Relaxed structures: Re2WMoTe8

Hydrostatic pressure was applied to Re2WMoTe8. The atoms and the lattice relaxed at each pressure.

Re2WMoTe8 (Pm), unstable to distortion according to a learned potential, relaxed in r2SCAN+rVV10 (VASP):
{"group": "Pm", "cell": {"a": 6.317, "b": 3.456, "c": 14.356, "beta": 94.36}, "sites": [["Mo", "1a", 0.056, 0, 0.9874], ["Re", "1b", 0.4321, 0.5, 0.9972], ["Re", "1b", 0.9432, 0.5, 0.4877], ["Te", "1a", 0.2014, 0, 0.5944], ["Te", "1a", 0.3427, 0, 0.1328], ["Te", "1a", 0.6513, 0, 0.8906], ["Te", "1a", 0.8098, 0, 0.3511], ["Te", "1b", 0.1477, 0.5, 0.8515], ["Te", "1b", 0.3067, 0.5, 0.3897], ["Te", "1b", 0.7073, 0.5, 0.6343], ["Te", "1b", 0.8272, 0.5, 0.0953], ["W", "1a", 0.5747, 0, 0.4974]]}

Re2WMoTe8 (Pm), at 1.5 GPa, relaxed in PBE+D3(BJ) (VASP):
{"group": "Pm", "cell": {"a": 6.279, "b": 3.403, "c": 13.36, "beta": 95.84}, "sites": [["Mo", "1a", 0.0559, 0, 0.986], ["Re", "1b", 0.4326, 0.5, 0.9982], ["Re", "1b", 0.9422, 0.5, 0.4883], ["Te", "1a", 0.2101, 0, 0.6025], ["Te", "1a", 0.3473, 0, 0.1453], ["Te", "1a", 0.6473, 0, 0.8833], ["Te", "1a", 0.8014, 0, 0.339], ["Te", "1b", 0.1438, 0.5, 0.839], ["Te", "1b", 0.2972, 0.5, 0.3824], ["Te", "1b", 0.7141, 0.5, 0.6466], ["Te", "1b", 0.8338, 0.5, 0.1016], ["W", "1a", 0.5743, 0, 0.4973]]}

Re2WMoTe8 (Pm), at 1.5 GPa, relaxed in r2SCAN+rVV10 (VASP):
{"group": "Pm", "cell": {"a": 6.291, "b": 3.437, "c": 13.945, "beta": 95.02}, "sites": [["Mo", "1a", 0.0572, 0, 0.9869], ["Re", "1b", 0.4338, 0.5, 0.9975], ["Re", "1b", 0.9417, 0.5, 0.4879], ["Te", "1a", 0.2034, 0, 0.5976], ["Te", "1a", 0.3467, 0, 0.1372], ["Te", "1a", 0.65, 0, 0.8875], ["Te", "1a", 0.8049, 0, 0.3468], ["Te", "1b", 0.1466, 0.5, 0.847], ["Te", "1b", 0.3018, 0.5, 0.3868], ["Te", "1b", 0.709, 0.5, 0.6387], ["Te", "1b", 0.8317, 0.5, 0.098], ["W", "1a", 0.5731, 0, 0.4975]]}

Re2WMoTe8 (Pm), at 3 GPa, relaxed in PBE+D3(BJ) (VASP):
{"group": "Pm", "cell": {"a": 6.261, "b": 3.389, "c": 13.142, "beta": 96.2}, "sites": [["Mo", "1a", 0.056, 0, 0.9856], ["Re", "1b", 0.4334, 0.5, 0.9985], ["Re", "1b", 0.9417, 0.5, 0.4884], ["Te", "1a", 0.2118, 0, 0.6042], ["Te", "1a", 0.3482, 0, 0.1478], ["Te", "1a", 0.6463, 0, 0.8818], ["Te", "1a", 0.7993, 0, 0.3365], ["Te", "1b", 0.1436, 0.5, 0.8364], ["Te", "1b", 0.2948, 0.5, 0.381], ["Te", "1b", 0.7151, 0.5, 0.6492], ["Te", "1b", 0.8359, 0.5, 0.1027], ["W", "1a", 0.574, 0, 0.4973]]}

Re2WMoTe8 (Pm), at 3 GPa, relaxed in r2SCAN+rVV10 (VASP):
{"group": "Pm", "cell": {"a": 6.269, "b": 3.42, "c": 13.667, "beta": 95.49}, "sites": [["Mo", "1a", 0.0565, 0, 0.9865], ["Re", "1b", 0.4336, 0.5, 0.9978], ["Re", "1b", 0.9422, 0.5, 0.4881], ["Te", "1a", 0.2064, 0, 0.5998], ["Te", "1a", 0.3479, 0, 0.1403], ["Te", "1a", 0.6477, 0, 0.8854], ["Te", "1a", 0.8031, 0, 0.3439], ["Te", "1b", 0.1447, 0.5, 0.8438], ["Te", "1b", 0.2997, 0.5, 0.3848], ["Te", "1b", 0.7114, 0.5, 0.6418], ["Te", "1b", 0.8334, 0.5, 0.0998], ["W", "1a", 0.5734, 0, 0.4975]]}

Re2WMoTe8 (Pm), at 6 GPa, relaxed in PBE+D3(BJ) (VASP):
{"group": "Pm", "cell": {"a": 6.222, "b": 3.36, "c": 12.869, "beta": 96.74}, "sites": [["Mo", "1a", 0.0562, 0, 0.9849], ["Re", "1b", 0.435, 0.5, 0.9991], ["Re", "1b", 0.9409, 0.5, 0.4887], ["Te", "1a", 0.2143, 0, 0.6064], ["Te", "1a", 0.3495, 0, 0.1511], ["Te", "1a", 0.6452, 0, 0.8797], ["Te", "1a", 0.7956, 0, 0.3333], ["Te", "1b", 0.1437, 0.5, 0.8331], ["Te", "1b", 0.2906, 0.5, 0.3788], ["Te", "1b", 0.7164, 0.5, 0.6525], ["Te", "1b", 0.8396, 0.5, 0.1046], ["W", "1a", 0.5729, 0, 0.4971]]}

Re2WMoTe8 (Pm), at 6 GPa, relaxed in r2SCAN+rVV10 (VASP):
{"group": "Pm", "cell": {"a": 6.239, "b": 3.394, "c": 13.234, "beta": 96.23}, "sites": [["Mo", "1a", 0.0562, 0, 0.9858], ["Re", "1b", 0.4342, 0.5, 0.9983], ["Re", "1b", 0.9421, 0.5, 0.4885], ["Te", "1a", 0.2105, 0, 0.603], ["Te", "1a", 0.35, 0, 0.1453], ["Te", "1a", 0.645, 0, 0.8826], ["Te", "1a", 0.7997, 0, 0.3393], ["Te", "1b", 0.1428, 0.5, 0.8388], ["Te", "1b", 0.2954, 0.5, 0.3819], ["Te", "1b", 0.714, 0.5, 0.6466], ["Te", "1b", 0.8371, 0.5, 0.1022], ["W", "1a", 0.5732, 0, 0.4972]]}
